Relaxed structures: Y3Zn2Ga

Films of Y3Zn2Ga were cut with (10-10) or (11-20) faces. Each has the bulk's composition, and bare surfaces. Indices refer to the conventional cell of the ordered crystal (P-3m1). On the cubic axes of the simpler crystal in which Zn and Ga aren't told apart, (10-10) is of the type {211} and (11-20) is of the type {110}. The in-plane lattice was held at the bulk's, and all atoms relaxed.

The (10-10) surface of Y3Zn2Ga (P-3m1), 8.6 Å film, relaxed in r2SCAN (VASP):
12
Lattice="5.0404 0 0 0 6.1794 0 0 0 20.1865" pbc="T T F"
Y 0 2.158 6.627
Zn 0 5.147 6.642
Ga 2.52 3.092 7.781
Y 2.52 6.08 7.811
Zn 0 0.894 9.332
Y 0 4.131 9.496
Y 2.52 2.048 10.69
Zn 2.52 5.286 10.854
Y 0 0.099 12.375
Ga 0 3.087 12.405
Zn 2.52 1.032 13.545
Y 2.52 4.021 13.559

The (10-10) surface of Y3Zn2Ga (P-3m1), 8.6 Å film, relaxed in PBEsol (GPAW):
12
Lattice="4.979 0 0 0 6.1035 0 0 0 20.1865" pbc="T T F"
Y 0 2.083 6.642
Zn 0 5.032 6.72
Ga 2.489 3.076 7.804
Y 2.489 6.052 7.909
Zn 0 0.901 9.352
Y 0 4.046 9.475
Y 2.489 2.058 10.712
Zn 2.489 5.203 10.834
Y 0 0.052 12.277
Ga 0 3.027 12.383
Zn 2.489 1.072 13.467
Y 2.489 4.021 13.545

The (11-20) surface of Y3Zn2Ga (P-3m1), 10.0 Å film, relaxed in r2SCAN (VASP):
24
Lattice="6.1794 0 0 0 8.7303 0 0 0 20.4684" pbc="T T F"
Y 4.087 1.481 6.438
Y 0 4.365 6.394
Y 2.092 7.249 6.438
Ga 3.09 4.365 6.479
Zn 1.037 1.479 6.572
Zn 5.142 7.251 6.572
Ga 3.09 0 8.917
Zn 5.233 2.924 8.912
Zn 0.946 5.807 8.912
Y 0 0 9.001
Y 2.051 2.925 9.079
Y 4.128 5.805 9.079
Y 4.128 1.44 11.389
Y 2.051 7.29 11.389
Y 0 4.365 11.468
Zn 0.946 1.442 11.557
Ga 3.09 4.365 11.552
Zn 5.233 7.289 11.557
Zn 5.142 2.886 13.897
Zn 1.037 5.844 13.897
Ga 3.09 0 13.989
Y 2.092 2.884 14.03
Y 4.087 5.846 14.03
Y 0 0 14.075

The (11-20) surface of Y3Zn2Ga (P-3m1), 10.0 Å film, relaxed in PBEsol (GPAW):
24
Lattice="6.1035 0 0 0 8.6238 0 0 0 20.4684" pbc="T T F"
Y 0 4.312 6.442
Y 4.056 1.456 6.489
Ga 3.052 4.312 6.542
Y 2.048 7.168 6.489
Zn 1.049 1.484 6.63
Zn 5.055 7.14 6.63
Ga 3.052 0 8.927
Zn 5.158 2.894 8.931
Zn 0.946 5.729 8.931
Y 0 0 9.014
Y 2.025 2.89 9.104
Y 4.079 5.734 9.104
Y 4.079 1.422 11.365
Y 2.025 7.202 11.365
Zn 0.946 1.417 11.537
Y 0 4.312 11.454
Ga 3.052 4.312 11.541
Zn 5.158 7.206 11.537
Zn 5.055 2.828 13.838
Zn 1.049 5.796 13.838
Ga 3.052 0 13.927
Y 0 0 14.026
Y 2.048 2.856 13.98
Y 4.056 5.768 13.98
